Relaxed structures: SrAgAl2Si

In SrAgAl2Si, a fraction x of the Ag atoms was replaced by Cu. Every composition used one cell of 10 atoms with 2 of these sites, and the atoms and the lattice relaxed.

SrAgAl2Si (started in Imm2), relaxed in SG4 (VASP):
{"group": "C2", "cell": {"a": 6.049, "b": 11.045, "c": 4.199, "beta": 133.93}, "sites": [["Ag", "2b", 0, 0.2433, 0.5], ["Al", "2a", 0, 0.3841, 0], ["Al", "2b", 0, 0.7444, 0.5], ["Si", "2a", 0, 0.6099, 0], ["Sr", "2a", 0, 0.0007, 0]]}

SrAgAl2Si (started in Imm2), relaxed in r2SCAN+D3(BJ)-ATM (our DFT code):
{"group": "C2", "cell": {"a": 6.096, "b": 11.045, "c": 4.22, "beta": 133.81}, "sites": [["Ag", "2b", 0, 0.2446, 0.5], ["Al", "2a", 0, 0.3833, 0], ["Al", "2b", 0, 0.7444, 0.5], ["Si", "2a", 0, 0.6096, 0], ["Sr", "2a", 0, 0.0004, 0]]}

SrAgAl2Si (started in Imm2), relaxed in HSE06 (our DFT code):
{"group": "C2", "cell": {"a": 6.133, "b": 11.105, "c": 4.231, "beta": 133.6}, "sites": [["Ag", "2b", 0, 0.2437, 0.5], ["Al", "2a", 0, 0.3842, 0], ["Al", "2b", 0, 0.7445, 0.5], ["Si", "2a", 0, 0.6097, 0], ["Sr", "2a", 0, 0.0003, 0]]}

SrAgAl2Si (started in Imm2), relaxed in PBEsol (SIESTA):
{"group": "C2", "cell": {"a": 6.069, "b": 11.063, "c": 4.212, "beta": 133.92}, "sites": [["Ag", "2b", 0, 0.2436, 0.5], ["Al", "2a", 0, 0.3843, 0], ["Al", "2b", 0, 0.7447, 0.5], ["Si", "2a", 0, 0.6097, 0], ["Sr", "2a", 0, 0.0001, 0]]}

Sr2CuAgAl4Si2 (C2), relaxed in SG4 (VASP):
{"group": "C2", "cell": {"a": 5.977, "b": 10.95, "c": 5.976, "beta": 91.95}, "sites": [["Ag", "2a", 0, 0.0052, 0], ["Al", "2a", 0, 0.5051, 0], ["Al", "2b", 0, 0.0055, 0.5], ["Al", "4c", 0.24, 0.3676, 0.7384], ["Cu", "2b", 0, 0.5108, 0.5], ["Si", "4c", 0.2426, 0.6382, 0.2595], ["Sr", "4c", 0.2477, 0.7486, 0.7543]]}

Sr2CuAgAl4Si2 (C2), relaxed in r2SCAN+D3(BJ)-ATM (our DFT code):
{"group": "C2", "cell": {"a": 6.018, "b": 10.942, "c": 6.014, "beta": 92.11}, "sites": [["Ag", "2a", 0, 0.0037, 0], ["Al", "2a", 0, 0.505, 0], ["Al", "2b", 0, 0.0056, 0.5], ["Al", "4c", 0.2399, 0.3686, 0.7378], ["Cu", "2b", 0, 0.5097, 0.5], ["Si", "4c", 0.2421, 0.6381, 0.2603], ["Sr", "4c", 0.2479, 0.749, 0.7545]]}

Sr2CuAgAl4Si2 (C2), relaxed in HSE06 (our DFT code):
{"group": "C2", "cell": {"a": 6.062, "b": 11.008, "c": 6.059, "beta": 92.64}, "sites": [["Ag", "2a", 0, 0.0047, 0], ["Al", "2a", 0, 0.505, 0], ["Al", "2b", 0, 0.0051, 0.5], ["Al", "4c", 0.2398, 0.3676, 0.7385], ["Cu", "2b", 0, 0.5108, 0.5], ["Si", "4c", 0.2434, 0.6384, 0.2592], ["Sr", "4c", 0.2473, 0.7488, 0.754]]}

Sr2CuAgAl4Si2 (C2), relaxed in PBEsol (SIESTA):
{"group": "C2", "cell": {"a": 5.99, "b": 10.963, "c": 5.99, "beta": 91.94}, "sites": [["Ag", "2a", 0, 0.0048, 0], ["Al", "2a", 0, 0.5049, 0], ["Al", "2b", 0, 0.0052, 0.5], ["Al", "4c", 0.2398, 0.3674, 0.7383], ["Cu", "2b", 0, 0.5106, 0.5], ["Si", "4c", 0.2422, 0.6383, 0.2598], ["Sr", "4c", 0.2478, 0.7492, 0.7543]]}

SrCuAl2Si (C2), relaxed in r2SCAN (our DFT code):
{"group": "C2", "cell": {"a": 5.962, "b": 10.904, "c": 4.149, "beta": 134.08}, "sites": [["Al", "2a", 0, 0.2553, 0], ["Al", "2b", 0, 0.6203, 0.5], ["Cu", "2a", 0, 0.7574, 0], ["Si", "2b", 0, 0.3859, 0.5], ["Sr", "2b", 0, 0.9987, 0.5]]}

SrCuAl2Si (C2), relaxed in r2SCAN+D3(BJ)-ATM (our DFT code):
{"group": "C2", "cell": {"a": 5.931, "b": 10.863, "c": 4.13, "beta": 134.12}, "sites": [["Al", "2a", 0, 0.62, 0], ["Al", "2b", 0, 0.2553, 0.5], ["Cu", "2b", 0, 0.7575, 0.5], ["Si", "2a", 0, 0.386, 0], ["Sr", "2a", 0, 0.9988, 0]]}

SrCuAl2Si (C2), relaxed in HSE06 (our DFT code):
{"group": "C2", "cell": {"a": 5.982, "b": 10.93, "c": 4.144, "beta": 133.79}, "sites": [["Al", "2a", 0, 0.2549, 0], ["Al", "2b", 0, 0.619, 0.5], ["Cu", "2a", 0, 0.7586, 0], ["Si", "2b", 0, 0.3867, 0.5], ["Sr", "2b", 0, 0.9983, 0.5]]}

SrCuAl2Si (C2), relaxed in PBEsol (SIESTA):
{"group": "C2", "cell": {"a": 5.903, "b": 10.886, "c": 4.116, "beta": 134.19}, "sites": [["Al", "2a", 0, 0.3814, 0], ["Al", "2b", 0, 0.7449, 0.5], ["Cu", "2b", 0, 0.2413, 0.5], ["Si", "2a", 0, 0.6136, 0], ["Sr", "2a", 0, 0.0012, 0]]}
